Relaxed structures: TiTaRuCo5

In TiTaRuCo5, every Ti atom was replaced by Al, Cu or Nb. Each began in the structure of TiTaRuCo5, and the atoms and the lattice relaxed within its symmetry.

TiTaRuCo5 (Pmm2), relaxed in PBEsol (VASP):
{"group": "Pmm2", "cell": {"a": 3.604, "b": 3.614, "c": 7.213}, "sites": [["Co", "1b", 0, 0.5, 0.7459], ["Co", "1c", 0.5, 0, 0.253], ["Co", "1c", 0.5, 0, 0.7457], ["Co", "1d", 0.5, 0.5, 0.5072], ["Co", "1d", 0.5, 0.5, 0.9921], ["Ru", "1b", 0, 0.5, 0.2559], ["Ta", "1a", 0, 0, 0.9926], ["Ti", "1a", 0, 0, 0.5077]]}

TiTaRuCo5 (Pmm2), relaxed in LDA (GPAW):
{"group": "Pmm2", "cell": {"a": 3.576, "b": 3.584, "c": 7.157}, "sites": [["Co", "1b", 0, 0.5, 0.7459], ["Co", "1c", 0.5, 0, 0.2529], ["Co", "1c", 0.5, 0, 0.7456], ["Co", "1d", 0.5, 0.5, 0.5071], ["Co", "1d", 0.5, 0.5, 0.9921], ["Ru", "1b", 0, 0.5, 0.2559], ["Ta", "1a", 0, 0, 0.9926], ["Ti", "1a", 0, 0, 0.5078]]}

TiTaRuCo5 (Pmm2), relaxed in LAK (VASP):
{"group": "Pmm2", "cell": {"a": 3.673, "b": 3.692, "c": 7.347}, "sites": [["Co", "1b", 0, 0.5, 0.2534], ["Co", "1b", 0, 0.5, 0.7472], ["Co", "1c", 0.5, 0, 0.254], ["Co", "1d", 0.5, 0.5, 0.0084], ["Co", "1d", 0.5, 0.5, 0.4924], ["Ru", "1c", 0.5, 0, 0.7449], ["Ta", "1a", 0, 0, 0.0059], ["Ti", "1a", 0, 0, 0.4937]]}

NbTaRuCo5 (Pmm2), relaxed in LDA (GPAW):
{"group": "Pmm2", "cell": {"a": 3.605, "b": 3.605, "c": 7.225}, "sites": [["Co", "1b", 0, 0.5, 0.2503], ["Co", "1b", 0, 0.5, 0.7499], ["Co", "1c", 0.5, 0, 0.2503], ["Co", "1d", 0.5, 0.5, 0.0074], ["Co", "1d", 0.5, 0.5, 0.4924], ["Nb", "1a", 0, 0, 0.4936], ["Ru", "1c", 0.5, 0, 0.7494], ["Ta", "1a", 0, 0, 0.0067]]}

NbTaRuCo5 (Pmm2), relaxed in LAK (VASP):
{"group": "Pmm2", "cell": {"a": 3.699, "b": 3.731, "c": 7.433}, "sites": [["Co", "1b", 0, 0.5, 0.2486], ["Co", "1b", 0, 0.5, 0.7519], ["Co", "1c", 0.5, 0, 0.2487], ["Co", "1d", 0.5, 0.5, 0.0073], ["Co", "1d", 0.5, 0.5, 0.4925], ["Nb", "1a", 0, 0, 0.4948], ["Ru", "1c", 0.5, 0, 0.751], ["Ta", "1a", 0, 0, 0.0053]]}

CuTaRuCo5 (Pmm2), held on the lattice of TiTaRuCo5, spin-polarized, relaxed in PBEsol (VASP):
{"group": "Pmm2", "cell": {"a": 3.604, "b": 3.614, "c": 7.213}, "sites": [["Co", "1b", 0, 0.5, 0.7396], ["Co", "1c", 0.5, 0, 0.2617], ["Co", "1c", 0.5, 0, 0.7392], ["Co", "1d", 0.5, 0.5, 0.5098], ["Co", "1d", 0.5, 0.5, 0.9918], ["Cu", "1a", 0, 0, 0.5068], ["Ru", "1b", 0, 0.5, 0.2598], ["Ta", "1a", 0, 0, 0.9914]]}
